Relaxed structures: Ta7Mo

Biaxial strain was applied to Ta7Mo in the (001) plane. Positive strain is tensile. The atoms and the rest of the lattice relaxed, so that the only stress is the imposed one.

Ta7Mo (P4/mmm), relaxed in optPBE-vdW (VASP):
{"group": "P4/mmm", "cell": {"a": 4.665, "c": 6.617}, "sites": [["Mo", "1d", 0.5, 0.5, 0.5], ["Ta", "1a", 0, 0, 0], ["Ta", "1b", 0, 0, 0.5], ["Ta", "1c", 0.5, 0.5, 0], ["Ta", "4i", 0, 0.5, 0.2553]]}

Ta7Mo (P4/mmm), -1% biaxial strain in the (001) plane, relaxed in r2SCAN (VASP):
{"group": "P4/mmm", "cell": {"a": 4.595, "c": 6.659}, "sites": [["Mo", "1d", 0.5, 0.5, 0.5], ["Ta", "1a", 0, 0, 0], ["Ta", "1b", 0, 0, 0.5], ["Ta", "1c", 0.5, 0.5, 0], ["Ta", "4i", 0, 0.5, 0.2561]]}

Ta7Mo (P4/mmm), -1% biaxial strain in the (001) plane, relaxed in PBEsol (VASP):
{"group": "P4/mmm", "cell": {"a": 4.561, "c": 6.605}, "sites": [["Mo", "1d", 0.5, 0.5, 0.5], ["Ta", "1a", 0, 0, 0], ["Ta", "1b", 0, 0, 0.5], ["Ta", "1c", 0.5, 0.5, 0], ["Ta", "4i", 0, 0.5, 0.2555]]}

Ta7Mo (P4/mmm), -1% biaxial strain in the (001) plane, relaxed in optPBE-vdW (VASP):
{"group": "P4/mmm", "cell": {"a": 4.618, "c": 6.695}, "sites": [["Mo", "1d", 0.5, 0.5, 0.5], ["Ta", "1a", 0, 0, 0], ["Ta", "1b", 0, 0, 0.5], ["Ta", "1c", 0.5, 0.5, 0], ["Ta", "4i", 0, 0.5, 0.2556]]}

Ta7Mo (P4/mmm), +1% biaxial strain in the (001) plane, relaxed in r2SCAN (VASP):
{"group": "P4/mmm", "cell": {"a": 4.688, "c": 6.503}, "sites": [["Mo", "1d", 0.5, 0.5, 0.5], ["Ta", "1a", 0, 0, 0], ["Ta", "1b", 0, 0, 0.5], ["Ta", "1c", 0.5, 0.5, 0], ["Ta", "4i", 0, 0.5, 0.2555]]}

Ta7Mo (P4/mmm), +1% biaxial strain in the (001) plane, relaxed in PBEsol (VASP):
{"group": "P4/mmm", "cell": {"a": 4.653, "c": 6.455}, "sites": [["Mo", "1d", 0.5, 0.5, 0.5], ["Ta", "1a", 0, 0, 0], ["Ta", "1b", 0, 0, 0.5], ["Ta", "1c", 0.5, 0.5, 0], ["Ta", "4i", 0, 0.5, 0.255]]}

Ta7Mo (P4/mmm), +1% biaxial strain in the (001) plane, relaxed in optPBE-vdW (VASP):
{"group": "P4/mmm", "cell": {"a": 4.711, "c": 6.537}, "sites": [["Mo", "1d", 0.5, 0.5, 0.5], ["Ta", "1a", 0, 0, 0], ["Ta", "1b", 0, 0, 0.5], ["Ta", "1c", 0.5, 0.5, 0], ["Ta", "4i", 0, 0.5, 0.2551]]}

Ta7Mo (P4/mmm), +2% biaxial strain in the (001) plane, relaxed in r2SCAN (VASP):
{"group": "P4/mmm", "cell": {"a": 4.735, "c": 6.431}, "sites": [["Mo", "1d", 0.5, 0.5, 0.5], ["Ta", "1a", 0, 0, 0], ["Ta", "1b", 0, 0, 0.5], ["Ta", "1c", 0.5, 0.5, 0], ["Ta", "4i", 0, 0.5, 0.2552]]}

Ta7Mo (P4/mmm), +2% biaxial strain in the (001) plane, relaxed in PBEsol (VASP):
{"group": "P4/mmm", "cell": {"a": 4.699, "c": 6.382}, "sites": [["Mo", "1d", 0.5, 0.5, 0.5], ["Ta", "1a", 0, 0, 0], ["Ta", "1b", 0, 0, 0.5], ["Ta", "1c", 0.5, 0.5, 0], ["Ta", "4i", 0, 0.5, 0.2548]]}

Ta7Mo (P4/mmm), +2% biaxial strain in the (001) plane, relaxed in optPBE-vdW (VASP):
{"group": "P4/mmm", "cell": {"a": 4.758, "c": 6.46}, "sites": [["Mo", "1d", 0.5, 0.5, 0.5], ["Ta", "1a", 0, 0, 0], ["Ta", "1b", 0, 0, 0.5], ["Ta", "1c", 0.5, 0.5, 0], ["Ta", "4i", 0, 0.5, 0.2549]]}

Ta7Mo (P4/mmm), +2% biaxial strain in the (001) plane, other dimensions held, relaxed in r2SCAN (VASP):
{"group": "P4/mmm", "cell": {"a": 4.735, "c": 6.584}, "sites": [["Mo", "1d", 0.5, 0.5, 0.5], ["Ta", "1a", 0, 0, 0], ["Ta", "1b", 0, 0, 0.5], ["Ta", "1c", 0.5, 0.5, 0], ["Ta", "4i", 0, 0.5, 0.2559]]}

Ta7Mo (P4/mmm), +2% biaxial strain in the (001) plane, other dimensions held, relaxed in PBEsol (VASP):
{"group": "P4/mmm", "cell": {"a": 4.699, "c": 6.53}, "sites": [["Mo", "1d", 0.5, 0.5, 0.5], ["Ta", "1a", 0, 0, 0], ["Ta", "1b", 0, 0, 0.5], ["Ta", "1c", 0.5, 0.5, 0], ["Ta", "4i", 0, 0.5, 0.2553]]}

Ta7Mo (P4/mmm), +2% biaxial strain in the (001) plane, other dimensions held, relaxed in optPBE-vdW (VASP):
{"group": "P4/mmm", "cell": {"a": 4.758, "c": 6.617}, "sites": [["Mo", "1d", 0.5, 0.5, 0.5], ["Ta", "1a", 0, 0, 0], ["Ta", "1b", 0, 0, 0.5], ["Ta", "1c", 0.5, 0.5, 0], ["Ta", "4i", 0, 0.5, 0.2554]]}
